Relaxed structures: Cd3SeTe2

A uniaxial stress strained Cd3SeTe2 along [100]. Positive strain is tensile. Indices refer to the conventional cell of the ordered crystal (I-4m2). On the cubic axes of the simpler crystal in which Se and Te aren't told apart, [100] is of the type <110>. The atoms and the rest of the lattice relaxed, so that the only stress is the imposed one.

Cd3SeTe2 (I-4m2), -1.2% uniaxial strain along [100], relaxed in PBEsol (VASP):
{"group": "Imm2", "cell": {"a": 4.453, "b": 4.507, "c": 19.145}, "sites": [["Cd", "2a", 0, 0, 0.1749], ["Cd", "2a", 0, 0, 0.5004], ["Cd", "2a", 0, 0, 0.826], ["Se", "2b", 0, 0.5, 0.2496], ["Te", "2b", 0, 0.5, 0.5869], ["Te", "2b", 0, 0.5, 0.9123]]}

Cd3SeTe2 (I-4m2), -2.4% uniaxial strain along [100], relaxed in PBEsol (VASP):
{"group": "Imm2", "cell": {"a": 4.399, "b": 4.508, "c": 19.301}, "sites": [["Cd", "2a", 0, 0, 0.1752], ["Cd", "2a", 0, 0, 0.5009], ["Cd", "2a", 0, 0, 0.8265], ["Se", "2b", 0, 0.5, 0.2491], ["Te", "2b", 0, 0.5, 0.5864], ["Te", "2b", 0, 0.5, 0.912]]}

Cd3SeTe2 (I-4m2), -3.6% uniaxial strain along [100], relaxed in PBEsol (VASP):
{"group": "Imm2", "cell": {"a": 4.345, "b": 4.509, "c": 19.451}, "sites": [["Cd", "2b", 0, 0.5, 0.1755], ["Cd", "2b", 0, 0.5, 0.5013], ["Cd", "2b", 0, 0.5, 0.827], ["Se", "2a", 0, 0, 0.2487], ["Te", "2a", 0, 0, 0.5859], ["Te", "2a", 0, 0, 0.9116]]}

Cd3SeTe2 (I-4m2), -3.6% uniaxial strain along [100], other dimensions held, relaxed in PBEsol (VASP):
{"group": "Imm2", "cell": {"a": 4.345, "b": 4.507, "c": 18.985}, "sites": [["Cd", "2a", 0, 0, 0.1759], ["Cd", "2a", 0, 0, 0.5014], ["Cd", "2a", 0, 0, 0.8268], ["Se", "2b", 0, 0.5, 0.2486], ["Te", "2b", 0, 0.5, 0.586], ["Te", "2b", 0, 0.5, 0.9114]]}
